Trigonal HfW2Mo3N6 from first principles

The starting structure is that of MoN (P6_3/mmc), with 1/6 of the Mo replaced by Hf and 1/3 of the Mo replaced by W in one ordered arrangement.

Method
PBEsol: plane-wave DFT (VASP), gave the structure
PET-OMAD-S: machine-learned potential, relaxed for itself

Computing times, on virtual CPUs of a shared server
Method | k-points | One run
PBEsol (VASP) | 12×12×2 | 2.8 min on 2 CPUs
PET-OMAD-S | n/a | under 1 s on 1 CPU
One run is the wall time to compute the 12-atom cell from scratch, at fixed geometry with those k-points, plus any analysis of its bands, orbitals and charges, which differs between methods.

A machine-learned potential finds that this structure, once disturbed, distorts and gains at least 12 meV per atom. The density of states is a broadened average over interpolated bands, and can be 20% or more from the value at the Fermi level itself.

Structure
The crystal is trigonal (P-3m1). Its primitive cell in POSCAR format:
HfW2Mo3N6
1.0
0 -2.4767 1.4299
0 2.4767 1.4299
-17.1545 0 0
N Mo Hf W
6 3 1 2
Direct
0.6667 0.3333 0.7463
0.3333 0.6667 0.9116
0.6667 0.3333 0.0884
0.3333 0.6667 0.2537
0.6667 0.3333 0.4172
0.3333 0.6667 0.5828
0 0 0.8306
0 0 0.1694
0 0 0.5
0 0 0
0 0 0.6649
0 0 0.3351

Properties
Method | Formation energy (eV/atom) | Volume per atom (Å³) | Bulk modulus (GPa) | Density of states within 0.4 eV of E_F (states/eV per atom)
PBEsol | −0.701 | 10.13 | n/a | 0.39
PET-OMAD-S | −0.671 | 10.13 | 335 | n/a

It has no band gap in PBEsol, and the states at the Fermi level are mainly Mo d and W d.

Stability
At 0 K, PET-OMAD-S finds it unstable, with imaginary vibration in a supercell of 48 atoms (down to 156i cm⁻¹).